Relaxed structures: Sc3AuAl2

Films of Sc3AuAl2 with (110) faces were cut to different thicknesses. Each has the bulk's composition, and bare surfaces. The in-plane lattice was held at the bulk's, and all atoms relaxed.

The (110) surface of Sc3AuAl2 (P4/mmm), 4.8 Å film, relaxed in r2SCAN:
12
Lattice="9.9375 0 0 0 4.8329 0 0 0 15.4051" pbc="T T F"
Sc 0 2.416 6.052
Sc 3.324 2.416 6.453
Sc 6.613 2.416 6.453
Al 1.463 0 6.733
Al 8.475 0 6.733
Au 4.969 0 6.751
Al 1.463 2.416 8.672
Au 4.969 2.416 8.654
Al 8.475 2.416 8.672
Sc 3.324 0 8.952
Sc 6.613 0 8.952
Sc 0 0 9.353

The (110) surface of Sc3AuAl2 (P4/mmm), 4.8 Å film, relaxed in PBEsol:
12
Lattice="9.8256 0 0 0 4.8012 0 0 0 15.4051" pbc="T T F"
Sc 0 2.401 6.065
Sc 3.29 2.401 6.436
Sc 6.535 2.401 6.436
Al 1.462 0 6.748
Al 8.364 0 6.748
Au 4.913 0 6.773
Au 4.913 2.401 8.632
Al 1.462 2.401 8.657
Al 8.364 2.401 8.657
Sc 3.29 0 8.969
Sc 6.535 0 8.969
Sc 0 0 9.34

The (110) surface of Sc3AuAl2 (P4/mmm), 4.8 Å film, relaxed in r2SCAN+SOC:
12
Lattice="9.8983 0 0 0 4.8355 0 0 0 15.4051" pbc="T T F"
Sc 0 2.418 6.055
Sc 3.326 2.418 6.437
Sc 6.572 2.418 6.437
Al 1.466 0 6.74
Al 8.433 0 6.74
Au 4.949 0 6.757
Au 4.949 2.418 8.648
Al 1.466 2.418 8.665
Al 8.433 2.418 8.665
Sc 3.326 0 8.968
Sc 6.572 0 8.968
Sc 0 0 9.35

The (110) surface of Sc3AuAl2 (P4/mmm), 7.2 Å film, relaxed in r2SCAN:
18
Lattice="9.9375 0 0 0 4.8329 0 0 0 17.8102" pbc="T T F"
Al 1.601 0 6.388
Al 8.336 0 6.388
Sc 0 2.416 6.362
Sc 3.304 2.416 6.53
Sc 6.634 2.416 6.53
Au 4.969 0 6.716
Sc 0 0 8.905
Sc 3.297 0 8.905
Sc 6.64 0 8.905
Al 1.569 2.416 8.905
Au 4.969 2.416 8.905
Al 8.369 2.416 8.905
Au 4.969 0 11.094
Sc 3.304 2.416 11.281
Sc 6.634 2.416 11.281
Al 1.601 0 11.422
Al 8.336 0 11.422
Sc 0 2.416 11.449

The (110) surface of Sc3AuAl2 (P4/mmm), 7.2 Å film, relaxed in PBEsol:
18
Lattice="9.8256 0 0 0 4.8012 0 0 0 17.8102" pbc="T T F"
Al 1.588 0 6.41
Al 8.238 0 6.41
Sc 0 2.401 6.414
Sc 3.278 2.401 6.526
Sc 6.548 2.401 6.526
Au 4.913 0 6.726
Sc 0 0 8.905
Sc 3.26 0 8.905
Sc 6.566 0 8.905
Al 1.582 2.401 8.905
Au 4.913 2.401 8.905
Al 8.244 2.401 8.905
Au 4.913 0 11.084
Sc 3.278 2.401 11.284
Sc 6.548 2.401 11.284
Al 1.588 0 11.4
Al 8.238 0 11.4
Sc 0 2.401 11.396

The (110) surface of Sc3AuAl2 (P4/mmm), 7.2 Å film, relaxed in r2SCAN+SOC:
18
Lattice="9.8983 0 0 0 4.8355 0 0 0 17.8102" pbc="T T F"
Al 1.6 0 6.382
Al 8.298 0 6.382
Sc 0 2.418 6.361
Sc 3.298 2.418 6.526
Sc 6.6 2.418 6.526
Au 4.949 0 6.715
Sc 0 0 8.905
Sc 3.291 0 8.905
Sc 6.608 0 8.905
Al 1.564 2.418 8.905
Au 4.949 2.418 8.905
Al 8.334 2.418 8.905
Au 4.949 0 11.096
Sc 3.298 2.418 11.284
Sc 6.6 2.418 11.284
Al 1.6 0 11.428
Al 8.298 0 11.428
Sc 0 2.418 11.449

The (110) surface of Sc3AuAl2 (P4/mmm), 9.6 Å film, relaxed in r2SCAN:
24
Lattice="9.9375 0 0 0 4.8329 0 0 0 20.2154" pbc="T T F"
Sc 0 2.416 6.247
Al 1.593 0 6.498
Al 8.344 0 6.498
Sc 3.33 2.416 6.481
Sc 6.608 2.416 6.481
Au 4.969 0 6.748
Al 1.586 2.416 8.764
Au 4.969 2.416 8.836
Al 8.352 2.416 8.764
Sc 0 0 8.99
Sc 3.313 0 8.971
Sc 6.624 0 8.971
Sc 0 2.416 11.226
Sc 3.313 2.416 11.244
Sc 6.624 2.416 11.244
Au 4.969 0 11.379
Al 1.586 0 11.451
Al 8.352 0 11.451
Au 4.969 2.416 13.467
Sc 3.33 0 13.734
Sc 6.608 0 13.734
Al 1.593 2.416 13.718
Al 8.344 2.416 13.718
Sc 0 0 13.968

The (110) surface of Sc3AuAl2 (P4/mmm), 9.6 Å film, relaxed in PBEsol:
24
Lattice="9.8256 0 0 0 4.8012 0 0 0 20.2154" pbc="T T F"
Sc 0 2.401 6.26
Sc 3.315 2.401 6.432
Sc 6.511 2.401 6.432
Al 1.582 0 6.583
Al 8.244 0 6.583
Au 4.913 0 6.764
Al 1.591 2.401 8.719
Al 8.234 2.401 8.719
Au 4.913 2.401 8.759
Sc 3.295 0 9.012
Sc 6.53 0 9.012
Sc 0 0 9.051
Sc 0 2.401 11.164
Sc 3.295 2.401 11.204
Sc 6.53 2.401 11.204
Al 1.591 0 11.496
Au 4.913 0 11.456
Al 8.234 0 11.496
Au 4.913 2.401 13.451
Al 1.582 2.401 13.632
Al 8.244 2.401 13.632
Sc 3.315 0 13.783
Sc 6.511 0 13.783
Sc 0 0 13.955

The (110) surface of Sc3AuAl2 (P4/mmm), 9.6 Å film, relaxed in r2SCAN+SOC:
24
Lattice="9.8983 0 0 0 4.8355 0 0 0 20.2154" pbc="T T F"
Sc 0 2.418 6.216
Sc 3.343 2.418 6.408
Sc 6.555 2.418 6.408
Al 1.595 0 6.556
Al 8.304 0 6.556
Au 4.949 0 6.738
Al 1.593 2.418 8.708
Au 4.949 2.418 8.726
Al 8.305 2.418 8.708
Sc 0 0 9.037
Sc 3.335 0 9.007
Sc 6.564 0 9.007
Sc 0 2.418 11.178
Sc 3.335 2.418 11.208
Sc 6.564 2.418 11.208
Al 1.593 0 11.508
Au 4.949 0 11.49
Al 8.305 0 11.508
Au 4.949 2.418 13.478
Al 1.595 2.418 13.659
Al 8.304 2.418 13.659
Sc 3.343 0 13.807
Sc 6.555 0 13.807
Sc 0 0 13.999

The (110) surface of Sc3AuAl2 (P4/mmm), 12.0 Å film, relaxed in r2SCAN:
30
Lattice="9.9375 0 0 0 4.8329 0 0 0 22.6205" pbc="T T F"
Sc 0 2.416 6.328
Al 1.615 0 6.4
Al 8.323 0 6.4
Sc 3.318 2.416 6.499
Sc 6.62 2.416 6.499
Au 4.969 0 6.701
Al 1.608 2.416 8.848
Al 8.329 2.416 8.848
Sc 0 0 8.894
Sc 3.326 0 8.91
Sc 6.611 0 8.91
Au 4.969 2.416 8.878
Al 1.619 0 11.31
Au 4.969 0 11.31
Al 8.319 0 11.31
Sc 0 2.416 11.31
Sc 3.333 2.416 11.31
Sc 6.605 2.416 11.31
Sc 0 0 13.727
Sc 3.326 0 13.711
Sc 6.611 0 13.711
Au 4.969 2.416 13.743
Al 1.608 2.416 13.773
Al 8.329 2.416 13.773
Au 4.969 0 15.919
Sc 3.318 2.416 16.121
Sc 6.62 2.416 16.121
Al 1.615 0 16.221
Al 8.323 0 16.221
Sc 0 2.416 16.292

The (110) surface of Sc3AuAl2 (P4/mmm), 12.0 Å film, relaxed in PBEsol:
30
Lattice="9.8256 0 0 0 4.8012 0 0 0 22.6205" pbc="T T F"
Sc 0 2.401 6.376
Al 1.593 0 6.451
Al 8.232 0 6.451
Sc 3.288 2.401 6.511
Sc 6.538 2.401 6.511
Au 4.913 0 6.725
Sc 0 0 8.928
Sc 3.289 0 8.926
Sc 6.536 0 8.926
Al 1.602 2.401 8.857
Au 4.913 2.401 8.876
Al 8.224 2.401 8.857
Al 1.615 0 11.31
Au 4.913 0 11.31
Al 8.211 0 11.31
Sc 0 2.401 11.31
Sc 3.296 2.401 11.31
Sc 6.529 2.401 11.31
Sc 0 0 13.693
Sc 3.289 0 13.694
Sc 6.536 0 13.694
Au 4.913 2.401 13.744
Al 1.602 2.401 13.764
Al 8.224 2.401 13.764
Au 4.913 0 15.895
Sc 3.288 2.401 16.11
Sc 6.538 2.401 16.11
Al 1.593 0 16.17
Al 8.232 0 16.17
Sc 0 2.401 16.244

The (110) surface of Sc3AuAl2 (P4/mmm), 12.0 Å film, relaxed in r2SCAN+SOC:
30
Lattice="9.8983 0 0 0 4.8355 0 0 0 22.6205" pbc="T T F"
Sc 0 2.418 6.328
Al 1.614 0 6.395
Al 8.284 0 6.395
Sc 3.311 2.418 6.491
Sc 6.587 2.418 6.491
Au 4.949 0 6.702
Al 1.605 2.418 8.846
Al 8.294 2.418 8.846
Sc 0 0 8.89
Sc 3.32 0 8.911
Sc 6.579 0 8.911
Au 4.949 2.418 8.866
Al 1.613 0 11.31
Au 4.949 0 11.31
Al 8.285 0 11.31
Sc 0 2.418 11.31
Sc 3.328 2.418 11.31
Sc 6.571 2.418 11.31
Sc 0 0 13.73
Sc 3.32 0 13.709
Sc 6.579 0 13.709
Al 1.605 2.418 13.774
Au 4.949 2.418 13.754
Al 8.294 2.418 13.774
Au 4.949 0 15.918
Sc 3.311 2.418 16.13
Sc 6.587 2.418 16.13
Al 1.614 0 16.225
Al 8.284 0 16.225
Sc 0 2.418 16.292
